Relaxed structures: Cu2ZnSnS4

In Cu2ZnSnS4, one Sn atom in 4 was replaced by Mn or Ta. All runs used one cell of 32 atoms, in which the atoms and the lattice relaxed.

Mn substituting for Sn in Cu2ZnSnS4 (I-42m), 1 in 4, spin-polarized, relaxed in r2SCAN:
{"group": "I-4m2", "cell": {"a": 7.628, "c": 21.484}, "sites": [["Cu", "16j", 0.2434, 0.2502, 0.8775], ["Mn", "2a", 0, 0, 0], ["S", "8i", 0, 0.2417, 0.1829], ["S", "8i", 0, 0.2433, 0.6824], ["S", "8i", 0, 0.2496, 0.9374], ["S", "8i", 0, 0.2584, 0.4335], ["Sn", "2b", 0, 0, 0.5], ["Sn", "2c", 0, 0.5, 0.25], ["Sn", "2d", 0, 0.5, 0.75], ["Zn", "4e", 0, 0, 0.2505], ["Zn", "4f", 0, 0.5, 0.5032]]}

Mn substituting for Sn in Cu2ZnSnS4 (I-42m), 1 in 4, spin-polarized, relaxed in PBEsol:
{"group": "I-4m2", "cell": {"a": 7.572, "c": 21.171}, "sites": [["Cu", "16j", 0.242, 0.2481, 0.8778], ["Mn", "2a", 0, 0, 0], ["S", "8i", 0, 0.2379, 0.1826], ["S", "8i", 0, 0.2436, 0.9391], ["S", "8i", 0, 0.2439, 0.6799], ["S", "8i", 0, 0.2605, 0.4325], ["Sn", "2b", 0, 0, 0.5], ["Sn", "2c", 0, 0.5, 0.25], ["Sn", "2d", 0, 0.5, 0.75], ["Zn", "4e", 0, 0, 0.2525], ["Zn", "4f", 0, 0.5, 0.5025]]}

Mn substituting for Sn in Cu2ZnSnS4 (I-42m), 1 in 4, spin-polarized, relaxed in r2SCAN+rVV10:
{"group": "I-4m2", "cell": {"a": 7.599, "c": 21.361}, "sites": [["Cu", "16j", 0.2433, 0.25, 0.8775], ["Mn", "2a", 0, 0, 0], ["S", "8i", 0, 0.2411, 0.1828], ["S", "8i", 0, 0.243, 0.6821], ["S", "8i", 0, 0.2494, 0.9375], ["S", "8i", 0, 0.2588, 0.4333], ["Sn", "2b", 0, 0, 0.5], ["Sn", "2c", 0, 0.5, 0.25], ["Sn", "2d", 0, 0.5, 0.75], ["Zn", "4e", 0, 0, 0.2506], ["Zn", "4f", 0, 0.5, 0.503]]}

Ta substituting for Sn in Cu2ZnSnS4 (I-42m), 1 in 4, spin-polarized, relaxed in r2SCAN:
{"group": "I-4m2", "cell": {"a": 7.665, "c": 21.466}, "sites": [["Cu", "16j", 0.2471, 0.2472, 0.124], ["S", "8i", 0, 0.2382, 0.1843], ["S", "8i", 0, 0.245, 0.6813], ["S", "8i", 0, 0.2495, 0.9374], ["S", "8i", 0, 0.2584, 0.4331], ["Sn", "2b", 0, 0, 0.5], ["Sn", "2c", 0, 0.5, 0.25], ["Sn", "2d", 0, 0.5, 0.75], ["Ta", "2a", 0, 0, 0], ["Zn", "4e", 0, 0, 0.2528], ["Zn", "4f", 0, 0.5, 0.0003]]}

Ta substituting for Sn in Cu2ZnSnS4 (I-42m), 1 in 4, spin-polarized, relaxed in PBEsol:
{"group": "I-4m2", "cell": {"a": 7.614, "c": 21.299}, "sites": [["Cu", "16j", 0.2462, 0.2482, 0.1241], ["S", "8i", 0, 0.2352, 0.1838], ["S", "8i", 0, 0.2434, 0.6796], ["S", "8i", 0, 0.2478, 0.9364], ["S", "8i", 0, 0.2615, 0.4325], ["Sn", "2b", 0, 0, 0.5], ["Sn", "2c", 0, 0.5, 0.25], ["Sn", "2d", 0, 0.5, 0.75], ["Ta", "2a", 0, 0, 0], ["Zn", "4e", 0, 0, 0.2538], ["Zn", "4f", 0, 0.5, 0.5003]]}

Ta substituting for Sn in Cu2ZnSnS4 (I-42m), 1 in 4, spin-polarized, relaxed in r2SCAN+rVV10:
{"group": "I-4m2", "cell": {"a": 7.636, "c": 21.346}, "sites": [["Cu", "16j", 0.2471, 0.2472, 0.876], ["S", "8i", 0, 0.2387, 0.1842], ["S", "8i", 0, 0.2445, 0.6812], ["S", "8i", 0, 0.2504, 0.9371], ["S", "8i", 0, 0.2587, 0.4331], ["Sn", "2b", 0, 0, 0.5], ["Sn", "2c", 0, 0.5, 0.25], ["Sn", "2d", 0, 0.5, 0.75], ["Ta", "2a", 0, 0, 0], ["Zn", "4e", 0, 0, 0.2528], ["Zn", "4f", 0, 0.5, 0.5001]]}
